Relaxed structures: SrMgCuSb2

In SrMgCuSb2, one Sb atom in 12 (next to 1 Cu and 3 Mg) was replaced by Si, Ge or Te. All runs used one cell of 30 atoms, in which the atoms and the lattice relaxed.

Si substituting for Sb (next to 1 Cu and 3 Mg) in SrMgCuSb2 (P3m1), 1 in 12, relaxed in PBEsol (VASP):
{"group": "P31m", "cell": {"a": 7.647, "c": 15.673}, "sites": [["Cu", "1a", 0, 0, 0.1898], ["Cu", "1a", 0, 0, 0.7126], ["Cu", "2b", "1/3", "2/3", 0.1916], ["Cu", "2b", "1/3", "2/3", 0.6915], ["Mg", "3c", 0, 0.6676, 0.304], ["Mg", "3c", 0, 0.684, 0.8087], ["Sb", "1a", 0, 0, 0.3688], ["Sb", "2b", "1/3", "2/3", 0.368], ["Sb", "2b", "1/3", "2/3", 0.8647], ["Sb", "3c", 0, 0.6633, 0.1308], ["Sb", "3c", 0, 0.6709, 0.6351], ["Si", "1a", 0, 0, 0.8674], ["Sr", "3c", 0, 0.3261, 0.9968], ["Sr", "3c", 0, 0.3353, 0.5012]]}

Ge substituting for Sb (next to 1 Cu and 3 Mg) in SrMgCuSb2 (P3m1), 1 in 12, relaxed in PBEsol (VASP):
{"group": "P31m", "cell": {"a": 7.647, "c": 15.71}, "sites": [["Cu", "1a", 0, 0, 0.1905], ["Cu", "1a", 0, 0, 0.7091], ["Cu", "2b", "1/3", "2/3", 0.192], ["Cu", "2b", "1/3", "2/3", 0.6917], ["Ge", "1a", 0, 0, 0.8701], ["Mg", "3c", 0, 0.6674, 0.304], ["Mg", "3c", 0, 0.6845, 0.8079], ["Sb", "1a", 0, 0, 0.3687], ["Sb", "2b", "1/3", "2/3", 0.3681], ["Sb", "2b", "1/3", "2/3", 0.8646], ["Sb", "3c", 0, 0.6639, 0.1311], ["Sb", "3c", 0, 0.6704, 0.6347], ["Sr", "3c", 0, 0.3278, 0.9975], ["Sr", "3c", 0, 0.3351, 0.5011]]}

Te substituting for Sb (next to 1 Cu and 3 Mg) in SrMgCuSb2 (P3m1), 1 in 12, relaxed in PBEsol (VASP):
{"group": "P31m", "cell": {"a": 7.69, "c": 15.813}, "sites": [["Cu", "1a", 0, 0, 0.1937], ["Cu", "1a", 0, 0, 0.6482], ["Cu", "2b", "1/3", "2/3", 0.1929], ["Cu", "2b", "1/3", "2/3", 0.6928], ["Mg", "3c", 0, 0.6656, 0.8056], ["Mg", "3c", 0, 0.6662, 0.307], ["Sb", "1a", 0, 0, 0.3688], ["Sb", "2b", "1/3", "2/3", 0.3693], ["Sb", "2b", "1/3", "2/3", 0.8713], ["Sb", "3c", 0, 0.6614, 0.6328], ["Sb", "3c", 0, 0.6691, 0.1352], ["Sr", "3c", 0, 0.3326, 0.5004], ["Sr", "3c", 0, 0.3383, 0.0054], ["Te", "1a", 0, 0, 0.8772]]}
